Cubic ZnPb3S4 from first principles

This crystal was built from PbS (Fm-3m) by replacing 25% of the Pb by Zn in an ordered pattern.

We optimised the atoms and lattice with plane-wave r2SCAN in VASP, keeping the symmetry. We then ran the hybrid HSE06 (VASP) on the result. For comparison we relaxed it with PBEsol (Quantum ESPRESSO) and the machine-learned potential SevenNet-l3i5.

Computing times, on virtual CPUs of a shared Intel Xeon server
Method | k-points | One run
r2SCAN (VASP) | 6×6×6 | not given
PBEsol (Quantum ESPRESSO) | 6×6×6 | 2.8 min on 2 CPUs
MN15-L (VASP) | 6×6×6 | not given
SCAN (VASP) | 6×6×6 | not given
HSE06 (VASP) | 6×6×6 | not given
SevenNet-l3i5 | n/a | under 1 s on 1 CPU
One run is the wall time to compute the 8-atom cell from scratch, at fixed geometry with those k-points, plus any analysis of its bands, orbitals and charges, which differs between methods. HSE06 (VASP) takes its exact exchange from every second k-point along each axis.

A machine-learned potential finds that this structure, once disturbed, distorts and gains at least 131 meV per atom. The formation energy's elemental references include the S8 molecule. HSE06 tends to make a metal's bands too wide and its moments too large, so a GGA is often nearer to measurement. The density of states is a broadened average over interpolated bands, and can be 20% or more from the value at the Fermi level itself.

data_ZnPb3S4
_symmetry_space_group_name_H-M 'Pm-3m'
_symmetry_Int_Tables_number 221
_cell_length_a 5.801
_cell_length_b 5.801
_cell_length_c 5.801
_cell_angle_alpha 90
_cell_angle_beta 90
_cell_angle_gamma 90
loop_
_atom_site_label
_atom_site_fract_x
_atom_site_fract_y
_atom_site_fract_z
S1 0.5 0.5 0.5
S2 0 0 0.5
Zn1 0 0 0
Pb1 0 0.5 0.5

Property | Method and value
Formation energy (eV/atom) | r2SCAN gives −0.520, PBEsol gives −0.426, SevenNet-l3i5 gives −0.424
Volume per atom (Å³) | r2SCAN gives 24.40, PBEsol gives 23.51, SevenNet-l3i5 gives 24.94
Bulk modulus (GPa) | SevenNet-l3i5 gives 55
Density of states within 0.4 eV of E_F (states/eV per atom) | r2SCAN gives 0.15, HSE06 gives 0.10, PBEsol gives 0.18
Shear modulus (GPa) | SevenNet-l3i5 gives 28
Debye temperature from elasticity (K) | SevenNet-l3i5 gives 231

It has no band gap in r2SCAN, and the states at the Fermi level are mainly S p and Pb s. It has none in HSE06 either.

At 0 K, SevenNet-l3i5 finds it unstable, with imaginary vibration at the zone centre (down to 142i cm⁻¹).